Computed properties of La3MnInS7 (P63)

This crystal was derived from La3MnGaS7 (P63) by replacing Ga by In.

We optimised the atoms and lattice with plane-wave HSE06 in our DFT code, keeping the symmetry. For comparison we relaxed it with r2SCAN (our DFT code) and the machine-learned potential MACE-MPA-0.

Computing times, on virtual CPUs of a shared AMD EPYC server
Method | k-points | One run
HSE06 (our DFT code) | 2×2×3 | 2.1 min on 4 CPUs
r2SCAN (our DFT code) | 3×3×4 | 2.9 min on 2 CPUs
r2SCAN+rVV10 (our DFT code) | 3×3×4 | 51 s on 4 CPUs
B1WC (VASP) | 1×1×2 | not given
MACE-MPA-0 | n/a | under 1 s on 1 CPU
PBEsol+DMFT (w2dynamics) | 6×4×4 | not given
One run is the wall time to compute the 24-atom cell from scratch, at fixed geometry with those k-points, plus any analysis of its bands, orbitals and charges, which differs between methods. Semilocal runs correct the energies, forces and stresses of HSE06 (our DFT code) for a coarse k-mesh, and a single run's time leaves them out. DMFT's k-points and times are for primitive cells, which can have fewer atoms, and one run covers its bands and all the iterations of its loop.

The formation energy's elemental references include antiferromagnetic fcc Mn and the S8 molecule. The HSE06 k-mesh is coarse, which can put its gap about 0.05 eV off. Bulk La3MnInS7 was computed with parallel spins. At its relaxed geometry under PBEsol, one antiparallel start ends about 150 meV per magnetic atom lower, so the moment, gap and stability given are not the ground state's.

data_La3MnInS7
_symmetry_space_group_name_H-M 'P63'
_symmetry_Int_Tables_number 173
_cell_length_a 10.208
_cell_length_b 10.208
_cell_length_c 6.369
_cell_angle_alpha 90
_cell_angle_beta 90
_cell_angle_gamma 120
loop_
_atom_site_label
_atom_site_fract_x
_atom_site_fract_y
_atom_site_fract_z
S1 0.6667 0.3333 0.2932
S2 0.2341 0.0962 0.0618
S3 0.0857 0.5133 0.2458
Mn1 0 0 0.2937
In1 0.3333 0.6667 0.4156
La1 0.3757 0.1472 0.488

Property | HSE06 | r2SCAN | MACE-MPA-0
Band gap (eV) | 2.95 | 1.67 | n/a
Formation energy (eV/atom) | −1.881 | −1.954 | −1.606
Spin moment per atom (μB) | 0.42 | 0.42 | n/a
Volume per atom (Å³) | 23.95 | 24.03 | 24.18
Bulk modulus (GPa) | 52 | 54 | 47

PBEsol in our DFT code disagrees on the band gap, giving 0.41 eV. Local-orbital LDA in the program CP2K disagrees on the band gap, giving 0.77 eV. Dynamical mean-field theory (PBEsol+DMFT in w2dynamics; U = 6 eV and J = 0.76 eV on Mn d; a static U of 3 eV on S p; no 4f states) describes the paramagnet at 600 K. Such results depend on U and J, and a gap is typically 0.6 eV off. The paramagnet is an insulator, whose states are 30% Mn d just below the gap and 2% just above. It has a gap of about 2.2 eV and unscreened d moments of up to 4.7 μB.

At 0 K, PBEsol in our DFT code finds no imaginary vibration at the zone centre.